Computed properties of Sn2Sb2O7 (C2/m)

This crystal was modelled from Sn2Nb2O7 (C2/m) by replacing Nb by Sb.

The geometry is from r2SCAN (VASP, 520 eV cutoff) under symmetry constraints. Values from the machine-learned potential SevenNet-0 follow a separate relaxation.

Computing times, on virtual CPUs of a shared AMD EPYC server
Method | k-points | One run
r2SCAN (VASP) | 7×7×7 | 3.6 min on 6 CPUs
LAK (VASP) | 7×7×7 | 6.1 min on 6 CPUs
HLE17 (VASP) | 7×7×7 | 5 min on 4 CPUs
HSE06 (VASP) | 4×4×4 | 34 min on 16 CPUs
SevenNet-0 | n/a | under 1 s on 1 CPU
One run is the wall time to compute the 11-atom cell from scratch, at fixed geometry with those k-points, plus any analysis of its bands, orbitals and charges, which differs between methods.

The density of states is a broadened average over interpolated bands, and can be 20% or more from the value at the Fermi level itself.

The crystal is monoclinic, C2/m (No. 12), with a = 8.478 Å, b = 6.570 Å, c = 5.362 Å, β = 91.5°. Its sites are O 2c (0, 0, 1/2), 4i (0.585, 0, 0.217), 8j (0.297, 0.212, 0.284); Sb 4i (0.236, 0, 0.538); Sn 4g (0, 0.249, 0).

Property | r2SCAN | SevenNet-0
Formation energy (eV/atom) | −1.351 | −1.293
Volume per atom (Å³) | 13.57 | 13.71
Bulk modulus (GPa) | n/a | 89
Density of states within 0.4 eV of E_F (states/eV per atom) | 0.17 | n/a

It has no band gap in r2SCAN, and the states at the Fermi level are mainly O p and Sn s.

At 0 K, SevenNet-0 finds no imaginary vibration at the zone centre.